Relaxed structures: Ba2CuO2Te

A uniaxial stress strained Ba2CuO2Te along [001]. Positive strain is tensile. Indices refer to the conventional cell of the ordered crystal (P4/mmm). The atoms and the rest of the lattice relaxed, so that the only stress is the imposed one.

Ba2CuO2Te (P4/mmm), -0.5% uniaxial strain along [001], relaxed in PBE (VASP):
{"group": "P4/mmm", "cell": {"a": 4.152, "c": 7.951}, "sites": [["Ba", "2h", 0.5, 0.5, 0.2731], ["Cu", "1b", 0, 0, 0.5], ["O", "2e", 0, 0.5, 0.5], ["Te", "1a", 0, 0, 0]]}

Ba2CuO2Te (P4/mmm), +0.5% uniaxial strain along [001], relaxed in PBE (VASP):
{"group": "P4/mmm", "cell": {"a": 4.146, "c": 8.031}, "sites": [["Ba", "2h", 0.5, 0.5, 0.2743], ["Cu", "1b", 0, 0, 0.5], ["O", "2e", 0, 0.5, 0.5], ["Te", "1a", 0, 0, 0]]}

Ba2CuO2Te (P4/mmm), +1% uniaxial strain along [001], relaxed in PBE (VASP):
{"group": "P4/mmm", "cell": {"a": 4.143, "c": 8.071}, "sites": [["Ba", "2h", 0.5, 0.5, 0.2749], ["Cu", "1b", 0, 0, 0.5], ["O", "2e", 0, 0.5, 0.5], ["Te", "1a", 0, 0, 0]]}

Ba2CuO2Te (P4/mmm), +1% uniaxial strain along [001], other dimensions held, relaxed in PBE (VASP):
{"group": "P4/mmm", "cell": {"a": 4.149, "c": 8.071}, "sites": [["Ba", "2h", 0.5, 0.5, 0.2751], ["Cu", "1b", 0, 0, 0.5], ["O", "2e", 0, 0.5, 0.5], ["Te", "1a", 0, 0, 0]]}
